Relaxed structures: NbCr3C4

Biaxial strain was applied to NbCr3C4 in the (001) plane. Positive strain is tensile. The atoms and the rest of the lattice relaxed, so that the only stress is the imposed one.

NbCr3C4 (Pm-3m), spin-polarized, relaxed in LDA (GPAW) (doubtful):
{"group": "Pm-3m", "cell": {"a": 4.134}, "sites": [["C", "1a", 0, 0, 0], ["C", "3c", 0, 0.5, 0.5], ["Cr", "3d", 0, 0, 0.5], ["Nb", "1b", 0.5, 0.5, 0.5]]}

NbCr3C4 (Pm-3m), spin-polarized, relaxed in SCAN+rVV10 (VASP) (doubtful):
{"group": "Pm-3m", "cell": {"a": 4.26}, "sites": [["C", "1a", 0, 0, 0], ["C", "3c", 0, 0.5, 0.5], ["Cr", "3d", 0, 0, 0.5], ["Nb", "1b", 0.5, 0.5, 0.5]]}

NbCr3C4 (Pm-3m), -1% biaxial strain in the (001) plane, spin-polarized, relaxed in PBEsol (VASP):
{"group": "P4/mmm", "cell": {"a": 4.141, "c": 4.19}, "sites": [["C", "1b", 0, 0, 0.5], ["C", "1d", 0.5, 0.5, 0.5], ["C", "2f", 0, 0.5, 0], ["Cr", "1a", 0, 0, 0], ["Cr", "2e", 0, 0.5, 0.5], ["Nb", "1c", 0.5, 0.5, 0]]}

NbCr3C4 (Pm-3m), -1% biaxial strain in the (001) plane, spin-polarized, relaxed in SCAN+rVV10 (VASP) (doubtful):
{"group": "P4/mmm", "cell": {"a": 4.218, "c": 4.284}, "sites": [["C", "1b", 0, 0, 0.5], ["C", "1d", 0.5, 0.5, 0.5], ["C", "2f", 0, 0.5, 0], ["Cr", "1a", 0, 0, 0], ["Cr", "2e", 0, 0.5, 0.5], ["Nb", "1c", 0.5, 0.5, 0]]}

NbCr3C4 (Pm-3m), -2% biaxial strain in the (001) plane, spin-polarized, relaxed in PBEsol (VASP):
{"group": "P4/mmm", "cell": {"a": 4.099, "c": 4.21}, "sites": [["C", "1b", 0, 0, 0.5], ["C", "1d", 0.5, 0.5, 0.5], ["C", "2f", 0, 0.5, 0], ["Cr", "1a", 0, 0, 0], ["Cr", "2e", 0, 0.5, 0.5], ["Nb", "1c", 0.5, 0.5, 0]]}

NbCr3C4 (Pm-3m), -2% biaxial strain in the (001) plane, spin-polarized, relaxed in SCAN+rVV10 (VASP) (doubtful):
{"group": "P4/mmm", "cell": {"a": 4.175, "c": 4.309}, "sites": [["C", "1b", 0, 0, 0.5], ["C", "1d", 0.5, 0.5, 0.5], ["C", "2f", 0, 0.5, 0], ["Cr", "1a", 0, 0, 0], ["Cr", "2e", 0, 0.5, 0.5], ["Nb", "1c", 0.5, 0.5, 0]]}

NbCr3C4 (Pm-3m), -3% biaxial strain in the (001) plane, spin-polarized, relaxed in PBEsol (VASP):
{"group": "P4/mmm", "cell": {"a": 4.057, "c": 4.232}, "sites": [["C", "1b", 0, 0, 0.5], ["C", "1d", 0.5, 0.5, 0.5], ["C", "2f", 0, 0.5, 0], ["Cr", "1a", 0, 0, 0], ["Cr", "2e", 0, 0.5, 0.5], ["Nb", "1c", 0.5, 0.5, 0]]}

NbCr3C4 (Pm-3m), -3% biaxial strain in the (001) plane, spin-polarized, relaxed in SCAN+rVV10 (VASP) (doubtful):
{"group": "P4/mmm", "cell": {"a": 4.133, "c": 4.336}, "sites": [["C", "1b", 0, 0, 0.5], ["C", "1d", 0.5, 0.5, 0.5], ["C", "2f", 0, 0.5, 0], ["Cr", "1a", 0, 0, 0], ["Cr", "2e", 0, 0.5, 0.5], ["Nb", "1c", 0.5, 0.5, 0]]}

NbCr3C4 (Pm-3m), -3% biaxial strain in the (001) plane, other dimensions held, spin-polarized, relaxed in PBEsol (VASP):
{"group": "P4/mmm", "cell": {"a": 4.057, "c": 4.183}, "sites": [["C", "1b", 0, 0, 0.5], ["C", "1d", 0.5, 0.5, 0.5], ["C", "2f", 0, 0.5, 0], ["Cr", "1a", 0, 0, 0], ["Cr", "2e", 0, 0.5, 0.5], ["Nb", "1c", 0.5, 0.5, 0]]}

NbCr3C4 (Pm-3m), -3% biaxial strain in the (001) plane, other dimensions held, spin-polarized, relaxed in SCAN+rVV10 (VASP) (doubtful):
{"group": "P4/mmm", "cell": {"a": 4.133, "c": 4.26}, "sites": [["C", "1b", 0, 0, 0.5], ["C", "1d", 0.5, 0.5, 0.5], ["C", "2f", 0, 0.5, 0], ["Cr", "1a", 0, 0, 0], ["Cr", "2e", 0, 0.5, 0.5], ["Nb", "1c", 0.5, 0.5, 0]]}
